Relaxed structures: GaAl3As4

Shear strain was applied to GaAl3As4 between [001] and [100]. The strain is the decrease of the right angle between them, in hundredths of a radian. Indices refer to the conventional cell of the ordered crystal (Pm). On the hexagonal axes of the simpler crystal in which Al and Ga aren't told apart, [001] is of the type <10-10> and [100] is of the type <0001>. Only the atoms relaxed in the strained cells.

GaAl3As4 (Pm), relaxed in PBE (VASP):
{"group": "Pm", "cell": {"a": 6.654, "b": 4.05, "c": 7.004, "beta": 90.02}, "sites": [["Al", "1a", 0, 0, 0.3336], ["Al", "1a", 0.4988, 0, 0.667], ["Al", "1b", 0.9995, 0.5, 0.8331], ["As", "1a", 0.1249, 0, 0.6671], ["As", "1a", 0.6257, 0, 0.3342], ["As", "1b", 0.1233, 0.5, 0.1667], ["As", "1b", 0.6252, 0.5, 0.832], ["Ga", "1b", 0.4987, 0.5, 0.1664]]}

GaAl3As4 (Pm), +0.75% shear strain between [001] and [100], relaxed in PBE (VASP):
{"group": "Pm", "cell": {"a": 6.654, "b": 4.05, "c": 7.004, "beta": 90.41}, "sites": [["Al", "1a", 0.4988, 0, 0.3327], ["Al", "1a", 0, 0, 0.6661], ["Al", "1b", 0.9995, 0.5, 0.1666], ["As", "1a", 0.1249, 0, 0.3332], ["As", "1a", 0.6256, 0, 0.6661], ["As", "1b", 0.1232, 0.5, 0.8335], ["As", "1b", 0.6253, 0.5, 0.1683], ["Ga", "1b", 0.4987, 0.5, 0.8334]]}

GaAl3As4 (Pm), +1.5% shear strain between [001] and [100], relaxed in PBE (VASP):
{"group": "Pm", "cell": {"a": 6.654, "b": 4.05, "c": 7.004, "beta": 90.84}, "sites": [["Al", "1a", 0.4988, 0, 0.3325], ["Al", "1a", 0.9999, 0, 0.6658], ["Al", "1b", 0.9995, 0.5, 0.1663], ["As", "1a", 0.1249, 0, 0.3335], ["As", "1a", 0.6256, 0, 0.6665], ["As", "1b", 0.1232, 0.5, 0.8337], ["As", "1b", 0.6253, 0.5, 0.1687], ["Ga", "1b", 0.4986, 0.5, 0.8332]]}

GaAl3As4 (Pm), +2.25% shear strain between [001] and [100], relaxed in PBE (VASP):
{"group": "Pm", "cell": {"a": 6.654, "b": 4.05, "c": 7.005, "beta": 91.27}, "sites": [["Al", "1a", 0.4988, 0, 0.3322], ["Al", "1a", 0.9999, 0, 0.6655], ["Al", "1b", 0.9996, 0.5, 0.1659], ["As", "1a", 0.125, 0, 0.3337], ["As", "1a", 0.6256, 0, 0.6669], ["As", "1b", 0.1232, 0.5, 0.8338], ["As", "1b", 0.6254, 0.5, 0.1691], ["Ga", "1b", 0.4986, 0.5, 0.833]]}
